Relaxed structures: Ca6S5

One point defect at a time was put into Ca6S5: S vacancy (site 2 of 3); S vacancy (site 3 of 3); H interstitial. The perfect cell has 33 atoms. Its lattice was held, and the atoms relaxed.

Ca6S5 (C2/m), relaxed in r2SCAN+D4:
{"group": "C2/m", "cell": {"a": 6.934, "b": 12.01, "c": 6.935, "beta": 109.48}, "sites": [["Ca", "4i", 0.2489, 0.5, 0.2505], ["Ca", "8j", 0.249, 0.334, 0.749], ["S", "2a", 0, 0, 0], ["S", "4g", 0, 0.3329, 0], ["S", "4h", 0, 0.1666, 0.5]]}

A neutral S vacancy (site 2 of 3) in Ca6S5 (C2/m), 33-atom cell, relaxed in r2SCAN:
32
Lattice="1.1562 -6.0231 6.5584 1.1562 6.0231 6.5584 -9.2766 0 6.5564" pbc="T T T"
S -1.161 -2.006 3.279
S -1.161 2.002 3.279
Ca -6.946 -0.007 4.93
Ca 0.004 0.001 4.921
Ca -3.487 1.997 4.914
S -2.33 -4.006 6.557
S -2.32 -0.005 6.557
S -2.324 4.009 6.56
S 1.155 6.018 6.559
Ca -4.647 -4.004 8.197
Ca -8.107 -2.002 8.204
Ca -1.158 -2.004 8.203
Ca -4.652 -0.007 8.184
Ca -8.111 1.997 8.2
Ca -1.159 2.001 8.202
Ca -4.638 4.025 8.21
S -3.48 -2.006 9.832
S -3.484 1.997 9.832
S -6.962 4.017 9.841
Ca -5.804 -1.998 11.462
Ca 1.149 -2.004 11.472
Ca -2.319 -0.001 11.475
Ca -5.795 2.019 11.475
Ca 1.15 2.001 11.473
Ca -2.334 4.021 11.469
S -4.643 -4.002 13.115
S -8.118 -2.014 13.113
S -4.643 0.011 13.115
S -8.112 2.017 13.116
Ca -6.967 -0.001 14.756
Ca -0.013 0.001 14.754
S -5.801 1.997 16.399

A neutral S vacancy (site 2 of 3) in Ca6S5 (C2/m), 33-atom cell, relaxed in PBEsol:
32
Lattice="1.143 -5.957 6.4872 1.143 5.957 6.4872 -9.1758 0 6.4862" pbc="T T T"
S -1.148 -1.983 3.243
S -1.148 1.978 3.243
Ca -6.873 -0.005 4.876
Ca -0.001 0.001 4.871
Ca -3.447 1.979 4.861
S -2.306 -3.959 6.486
S -2.298 -0.006 6.485
S -2.298 3.962 6.49
S 1.144 5.951 6.489
Ca -4.595 -3.963 8.112
Ca -8.022 -1.98 8.119
Ca -1.148 -1.984 8.115
Ca -4.6 -0.005 8.097
Ca -8.026 1.979 8.112
Ca -1.147 1.978 8.113
Ca -4.589 3.979 8.119
S -3.446 -1.983 9.726
S -3.448 1.975 9.726
S -6.884 3.974 9.734
Ca -5.741 -1.978 11.341
Ca 1.137 -1.984 11.347
Ca -5.735 1.994 11.348
Ca 1.136 1.978 11.349
Ca -2.307 3.977 11.341
Ca -2.295 -0.001 11.353
S -4.593 -3.958 12.974
S -8.032 -1.995 12.971
S -4.593 0.012 12.974
S -8.023 1.998 12.975
Ca -6.892 -0.001 14.595
Ca -0.01 0.001 14.59
S -5.739 1.975 16.222

A neutral S vacancy (site 2 of 3) in Ca6S5 (C2/m), 33-atom cell, relaxed in r2SCAN+D4:
32
Lattice="1.1528 -6.0049 6.5386 1.1528 6.0049 6.5386 -9.2483 0 6.5365" pbc="T T T"
S -1.157 -2 3.269
S -1.157 1.996 3.269
Ca -6.92 -0.009 4.915
Ca 0.007 0 4.904
Ca -3.478 1.988 4.897
S -2.323 -3.993 6.537
S -2.313 -0.005 6.537
S -2.317 3.996 6.539
S 1.152 6 6.539
Ca -4.633 -3.992 8.172
Ca -8.079 -1.994 8.179
Ca -1.153 -1.996 8.179
Ca -4.642 -0.009 8.159
Ca -8.085 1.988 8.177
Ca -1.154 1.992 8.178
Ca -4.622 4.016 8.187
S -3.47 -2 9.802
S -3.474 1.991 9.802
S -6.94 4.005 9.811
Ca -5.787 -1.989 11.426
Ca 1.144 -1.996 11.436
Ca -2.309 -0.001 11.438
Ca -5.777 2.013 11.441
Ca 1.145 1.992 11.437
Ca -2.331 4.011 11.434
S -4.629 -3.989 13.076
S -8.093 -2.009 13.074
S -4.629 0.012 13.076
S -8.087 2.011 13.076
Ca -6.948 -0.001 14.713
Ca -0.015 0 14.711
S -5.783 1.991 16.349

A neutral S vacancy (site 3 of 3) in Ca6S5 (C2/m), 33-atom cell, relaxed in r2SCAN:
32
Lattice="1.1562 -6.0231 6.5584 1.1562 6.0231 6.5584 -9.2766 0 6.5564" pbc="T T T"
Ca -2.321 -0.001 1.64
S -1.164 -2.006 3.28
S -1.162 2.006 3.28
Ca 0.007 -0.004 4.915
S -2.321 -4.012 6.558
S -9.272 0 6.563
S -2.321 -0.001 6.558
S -2.321 4.012 6.558
Ca -4.647 -4.015 8.207
Ca -8.116 -2.012 8.211
Ca -1.161 -2.005 8.201
Ca -4.65 -0.004 8.201
Ca -8.116 2.006 8.202
Ca -1.154 2.001 8.203
S -3.478 -2.006 9.835
S -3.481 2.006 9.835
S -6.96 4.014 9.836
Ca -2.333 -4.022 11.47
Ca -5.804 -2.012 11.461
Ca 1.154 -1.998 11.469
Ca -2.322 -0.001 11.475
Ca -5.803 2.006 11.47
Ca 1.16 2.009 11.467
Ca -2.326 4.018 11.473
S -4.649 -4.013 13.117
S -8.113 -2.009 13.12
S -4.647 0 13.109
S -8.115 2.01 13.113
S -4.65 4.014 13.11
Ca -3.484 -1.998 14.763
Ca -6.958 0.006 14.765
Ca -4.649 0.006 18.023

A neutral S vacancy (site 3 of 3) in Ca6S5 (C2/m), 33-atom cell, relaxed in PBEsol:
32
Lattice="1.143 -5.957 6.4872 1.143 5.957 6.4872 -9.1758 0 6.4862" pbc="T T T"
S -1.15 -1.984 3.246
S -1.149 1.983 3.242
Ca 0.001 -0.003 4.865
S -2.297 -3.965 6.487
S -9.171 -0.002 6.492
S -2.297 0 6.487
S -2.297 3.967 6.487
Ca -4.595 -3.971 8.117
Ca -8.029 -1.988 8.122
Ca -1.149 -1.984 8.112
Ca -4.595 -0.003 8.109
Ca -8.029 1.985 8.113
Ca -1.145 1.984 8.115
Ca -4.592 3.976 8.115
Ca -1.15 5.956 8.107
S -3.443 -1.984 9.727
S -3.445 1.983 9.732
S -6.885 3.972 9.73
Ca -2.305 -3.973 11.347
Ca -5.74 -1.988 11.338
Ca 1.142 -1.981 11.346
Ca -5.741 1.985 11.347
Ca 1.144 1.986 11.344
Ca -2.301 3.973 11.349
Ca -2.3 -0.001 11.354
S -4.598 -3.967 12.973
S -8.024 -1.988 12.979
S -4.598 -0.002 12.968
S -8.028 1.99 12.974
S -4.602 3.969 12.969
Ca -6.884 0.004 14.603
Ca -4.599 0.004 17.831

A neutral S vacancy (site 3 of 3) in Ca6S5 (C2/m), 33-atom cell, relaxed in r2SCAN+D4:
32
Lattice="1.1528 -6.0049 6.5386 1.1528 6.0049 6.5386 -9.2483 0 6.5365" pbc="T T T"
S -1.16 -2 3.271
S -1.158 2 3.27
Ca 0.01 -0.004 4.899
S -2.314 -4 6.538
S -9.244 0 6.543
S -2.314 -0.001 6.538
S -2.314 3.999 6.538
Ca -4.633 -4.005 8.184
Ca -8.088 -2.005 8.189
Ca -1.156 -1.997 8.178
Ca -4.639 -0.004 8.177
Ca -8.09 1.997 8.179
Ca -1.149 1.993 8.18
Ca -1.164 6.004 8.175
S -3.468 -2 9.805
S -3.47 2 9.805
S -6.938 4.002 9.806
Ca -2.327 -4.012 11.434
Ca -5.788 -2.005 11.424
Ca 1.149 -1.989 11.434
Ca -2.312 -0.001 11.439
Ca -5.787 1.997 11.433
Ca 1.158 2 11.43
Ca -2.32 4.008 11.437
S -4.635 -4 13.077
S -8.088 -2.003 13.081
S -4.633 0 13.069
S -8.09 2.005 13.074
S -4.637 4.002 13.07
Ca -3.472 -1.989 14.719
Ca -6.938 0.008 14.724
Ca -4.633 0.008 17.966

A neutral H interstitial in Ca6S5 (C2/m), 33-atom cell, relaxed in r2SCAN:
{"group": "C2/m", "cell": {"a": 13.319, "b": 12.046, "c": 11.36, "beta": 115.25}, "sites": [["Ca", "4i", 0.0006, 0.5, 0.7548], ["Ca", "4i", 0.166, 0, 0.0827], ["Ca", "4i", 0.1664, 0, 0.5838], ["Ca", "8j", 0.0004, 0.1659, 0.7503], ["Ca", "8j", 0.167, 0.3332, 0.0832], ["Ca", "8j", 0.1703, 0.3296, 0.5854], ["H", "2d", 0, 0.5, 0.5], ["S", "2b", 0, 0.5, 0], ["S", "4g", 0, 0.1673, 0], ["S", "4h", 0, 0.1691, 0.5], ["S", "4i", 0.1696, 0, 0.3352], ["S", "8j", 0.1647, 0.335, 0.3344], ["S", "8j", 0.1657, 0.3344, 0.8307]]}

A neutral H interstitial in Ca6S5 (C2/m), 33-atom cell, relaxed in PBEsol:
{"group": "C2/m", "cell": {"a": 13.174, "b": 11.914, "c": 11.237, "beta": 115.26}, "sites": [["Ca", "4i", 0.0005, 0.5, 0.7542], ["Ca", "4i", 0.166, 0, 0.0829], ["Ca", "4i", 0.1664, 0, 0.5836], ["Ca", "8j", 0.0004, 0.166, 0.7502], ["Ca", "8j", 0.167, 0.3332, 0.0831], ["Ca", "8j", 0.1699, 0.3299, 0.5852], ["H", "2d", 0, 0.5, 0.5], ["S", "2b", 0, 0.5, 0], ["S", "4g", 0, 0.1675, 0], ["S", "4h", 0, 0.1689, 0.5], ["S", "4i", 0.1695, 0, 0.3352], ["S", "8j", 0.1647, 0.3347, 0.3343], ["S", "8j", 0.1658, 0.3344, 0.8308]]}

A neutral H interstitial in Ca6S5 (C2/m), 33-atom cell, relaxed in r2SCAN+D4:
{"group": "C2/m", "cell": {"a": 13.279, "b": 12.01, "c": 11.325, "beta": 115.25}, "sites": [["Ca", "4i", 0.0006, 0.5, 0.7545], ["Ca", "4i", 0.166, 0, 0.0824], ["Ca", "4i", 0.1664, 0, 0.5841], ["Ca", "8j", 0.0006, 0.1657, 0.7504], ["Ca", "8j", 0.1671, 0.3335, 0.0833], ["Ca", "8j", 0.1701, 0.3298, 0.5853], ["H", "2d", 0, 0.5, 0.5], ["S", "2b", 0, 0.5, 0], ["S", "4g", 0, 0.1673, 0], ["S", "4h", 0, 0.169, 0.5], ["S", "4i", 0.1695, 0, 0.3352], ["S", "8j", 0.1647, 0.3349, 0.3344], ["S", "8j", 0.1657, 0.3344, 0.8308]]}
